Crystal record: TaIrSi (F-43m)

The starting structure is a calculated one from the Alexandria database (agm002317800).

r2SCAN: meta-GGA DFT (VASP), gave the structure
G0W0@PBEsol: many-body GW (VASP), at the r2SCAN geometry

Computing times, on virtual CPUs of a shared Intel Xeon server
Method | k-points | One run
r2SCAN (VASP) | 9×9×9 | 38 s on 1 CPU
mBJ (VASP) | 9×9×9 | 55 s on 1 CPU
MN12-L (VASP) | 9×9×9 | 50 s on 1 CPU
RS-DDH (VASP) | 5×5×5 | 4.4 min on 1 CPU
HSE06 (VASP) | 4×4×4 | 2.4 min on 2 CPUs
G0W0@PBEsol (VASP) | 6×6×6 | 3.5 min on 16 CPUs
evGW0@r2SCAN (VASP) | 4×4×4 | 3.4 min on 8 CPUs
RPA@r2SCAN (VASP) | n/a | 15 min on 8 CPUs
One run is the wall time to compute the 3-atom cell from scratch, at fixed geometry with those k-points, plus any analysis of its bands, orbitals and charges, which differs between methods. One run of RS-DDH (VASP) leaves out the run for its permittivity. Semilocal runs correct the energies, forces and stresses of HSE06 (VASP) for a coarse k-mesh, and a single run's time leaves them out. The RPA's time for a cell covers about twenty starts of its program, on the primitive cell and several k-meshes, which count as one run.

The G0W0@PBEsol gap is rough, as its basis and k-mesh aren't fully converged. Spin-orbit coupling is left out of the gap, though the crystal holds Ir. A mobility here is the drift mobility that phonons alone allow, with no impurities, defects or alloy disorder; a Hall mobility can be 0.6 to 2 times that. It is from the Boltzmann equation at the r2SCAN geometry, with bands fitted to a separate HSE06 run and spin–orbit coupling added. The phonons and couplings are PBEsol's, as the program for them takes no meta-GGA. The phonons are adjusted to match the speeds of sound and zone-centre vibrations of r2SCAN (VASP), and PBEsol's permittivity is lowered by a rule tuned to measured ones. In tests with r2SCAN the mobility was 0.7 to 1.2 times the highest measured one for the purest crystals (Si, Ge, GaAs and InP). Across 33 crystals this ratio was typically 1.3, as it was with PBEsol, and between 0.8 and 5 in four cases out of five. A change of under about 10% can be numerical. For holes, two kinds of valley lie so close in energy that HSE06's usual error could change the mobility greatly.

The crystal is cubic (F-43m). Its primitive cell in JSON:
{"lattice_angstrom": [[0.0, 2.9607, 2.9607], [2.9607, 0.0, 2.9607], [2.9607, 2.9607, 0.0]], "species": ["Si", "Ta", "Ir"], "fractional": [[0.5, 0.5, 0.5], [0.0, 0.0, 0.0], [0.75, 0.75, 0.75]]}

Property | r2SCAN | G0W0@PBEsol
Band gap (eV) | 1.02 | 1.12
Formation energy (eV/atom) | −0.842 | n/a
Volume per atom (Å³) | 17.30 | n/a
Electron mobility at 300 K (mean over directions), in cm²/(V s) | 606 | n/a

In r2SCAN the gap is indirect; the valence edge is mainly Ir d and Ta d; the conduction edge is mainly Ta d. The self-consistent evGW0@r2SCAN in the program VASP gives a band gap of 1.18 eV. The hybrid HSE06 in the program VASP disagrees on the band gap, giving 1.49 eV. AM05 in the program ABINIT disagrees on the band gap, giving 0.73 eV.

At 0 K, r2SCAN finds no imaginary vibration at the zone centre. The RPA's numerical error is about 5 meV per atom in a crystal with a clear gap and 15 in one without, or at times three times that, so it doesn't resolve smaller differences. In RPA@r2SCAN (VASP), at the r2SCAN geometry, this crystal's formation energy from the elements is −0.707 eV/atom.